Relaxed structures: NiCu

In NiCu, every Cu atom was replaced by Mn, Ru or Ag. Each began in the structure of NiCu, and the atoms and the lattice relaxed within its symmetry.

NiAg (P4/mmm), held on the lattice of NiCu, spin-polarized, relaxed in PBE:
{"group": "P4/mmm", "cell": {"a": 2.506, "c": 3.61}, "sites": [["Ag", "1d", 0.5, 0.5, 0.5], ["Ni", "1a", 0, 0, 0]]}
